Relaxed structures: Li3Ag3PAs

Hydrostatic pressure was applied to Li3Ag3PAs. The atoms and the lattice relaxed at each pressure.

Li3Ag3PAs (P3m1), at 5 GPa, relaxed in PBEsol:
{"group": "P3m1", "cell": {"a": 4.29, "c": 7.604}, "sites": [["Ag", "1a", 0, 0, 0.4186], ["Ag", "1b", "1/3", "2/3", 0.7591], ["Ag", "1c", "2/3", "1/3", 0.5692], ["As", "1c", "2/3", "1/3", 0.2282], ["Li", "1a", 0, 0, 0.0814], ["Li", "1b", "1/3", "2/3", 0.2767], ["Li", "1c", "2/3", "1/3", 0.907], ["P", "1a", 0, 0, 0.7598]]}

Li3Ag3PAs (P3m1), at 10 GPa, relaxed in PBEsol:
{"group": "P3m1", "cell": {"a": 4.214, "c": 7.448}, "sites": [["Ag", "1a", 0, 0, 0.4143], ["Ag", "1b", "1/3", "2/3", 0.7756], ["Ag", "1c", "2/3", "1/3", 0.5724], ["As", "1c", "2/3", "1/3", 0.2266], ["Li", "1a", 0, 0, 0.0779], ["Li", "1b", "1/3", "2/3", 0.2651], ["Li", "1c", "2/3", "1/3", 0.909], ["P", "1a", 0, 0, 0.759]]}

Li3Ag3PAs (P3m1), at 20 GPa, relaxed in PBEsol:
{"group": "P3m1", "cell": {"a": 4.093, "c": 7.222}, "sites": [["Ag", "1a", 0, 0, 0.4073], ["Ag", "1b", "1/3", "2/3", 0.8111], ["Ag", "1c", "2/3", "1/3", 0.5788], ["As", "1c", "2/3", "1/3", 0.2256], ["Li", "1a", 0, 0, 0.0716], ["Li", "1b", "1/3", "2/3", 0.2387], ["Li", "1c", "2/3", "1/3", 0.9123], ["P", "1a", 0, 0, 0.7545]]}
